Computed properties of Ba2PtAu (R3m)

Ba2PtAu was modelled from Ba2PtCu (R3m) by replacing Cu by Au.

Method
r2SCAN: meta-GGA DFT (our DFT code), gave the structure
PBEsol: plane-wave DFT (VASP), relaxed for itself
PET-OMat-S: machine-learned potential, relaxed for itself
rVV10: plane-wave DFT (our DFT code), at the r2SCAN geometry

Computing times, on virtual CPUs of a shared AMD EPYC server
Method | k-points | One run
r2SCAN (our DFT code) | 10×10×10 | 2.1 min on 1 CPU
r2SCAN (VASP) | 10×10×10 | not given
PBEsol (VASP) | 10×10×10 | not given
rVV10 (our DFT code) | 10×10×10 | 64 s on 1 CPU
SCAN+rVV10 (VASP) | 10×10×10 | not given
r2SCAN+SOC (our DFT code) | 10×10×10 | 81 s on 4 CPUs
PET-OMat-S | n/a | under 1 s on 1 CPU
One run is the wall time to compute the 4-atom cell from scratch, at fixed geometry with those k-points, plus any analysis of its bands, orbitals and charges, which differs between methods.

The density of states is a broadened average over interpolated bands, and can be 20% or more from the value at the Fermi level itself.

Structure
{"space_group": "R3m (No. 160, hexagonal axes)", "abc_angstrom": [4.749, 4.749, 24.848], "angles": [90, 90, 120], "sites": [["Au", "3a", 0, 0, 0.7478], ["Ba", "3a", 0, 0, 0.0026], ["Ba", "3a", 0, 0, 0.1589], ["Pt", "3a", 0, 0, 0.4137]]}

Properties
Method | Formation energy (eV/atom) | Volume per atom (Å³) | Bulk modulus (GPa) | Density of states within 0.4 eV of E_F (states/eV per atom)
r2SCAN | −0.698 | 40.44 | n/a | 0.65
PBEsol | −0.586 | 38.03 | n/a | 0.71
PET-OMat-S | −0.630 | 41.06 | 14 | n/a
rVV10 | n/a | n/a | n/a | 0.71

It has no band gap in r2SCAN.

Stability
At 0 K, PET-OMat-S finds no imaginary vibration in a supercell of 32 atoms.